Trigonal Ru3Co6Ni5 from first principles

This crystal was built from Ru3Co6Cu5 (P3m1; itself made from Co by substitution) by replacing Cu by Ni.

VASP relaxed the cell in PBEsol, with PBE PAW potentials (Co, Ni, Ru_pv), a 500 eV cutoff, Gaussian smearing of 0.1 eV. A copy was also relaxed with the machine-learned potential SevenNet-0.

Computing times, on virtual CPUs of a shared server
Method | k-points | One run
PBEsol (VASP) | 14×14×1 | 6.3 min on 16 CPUs
SevenNet-0 | n/a | under 1 s on 1 CPU
One run is the wall time to compute the 14-atom cell from scratch, at fixed geometry with those k-points, plus any analysis of its bands, orbitals and charges, which differs between methods.

The density of states is a broadened average over interpolated bands, and can be 20% or more from the value at the Fermi level itself. The spins were started parallel, and another order may lie lower.

The crystal is trigonal, P3m1 (No. 156), with a = 2.544 Å, c = 27.878 Å. Its sites are Co 1c (2/3, 1/3, 0.1016), 1c (2/3, 1/3, 0.2483), 1b (1/3, 2/3, 0.6124), 1b (1/3, 2/3, 0.7527), 1c (2/3, 1/3, 0.8221), 1b (1/3, 2/3, 0.8914); Ni 1b (1/3, 2/3, 0.0320), 1c (2/3, 1/3, 0.3947), 1b (1/3, 2/3, 0.4658), 1c (2/3, 1/3, 0.6826), 1c (2/3, 1/3, 0.9609); Ru 1b (1/3, 2/3, 0.1749), 1b (1/3, 2/3, 0.3210), 1c (2/3, 1/3, 0.5396).

At 0 K, SevenNet-0 finds no imaginary vibration at the zone centre. In PBEsol it is unstable against its elements.

Property | PBEsol | SevenNet-0
Formation energy (eV/atom) | 0.101 | 0.108
Spin moment per atom (μB) | 0.71 | n/a
Volume per atom (Å³) | 11.16 | 11.68
Bulk modulus (GPa) | n/a | 220
Density of states within 0.4 eV of E_F (states/eV per atom) | 1.29 | n/a

It has no band gap in PBEsol, and the states at the Fermi level are mainly Ni d and Co d.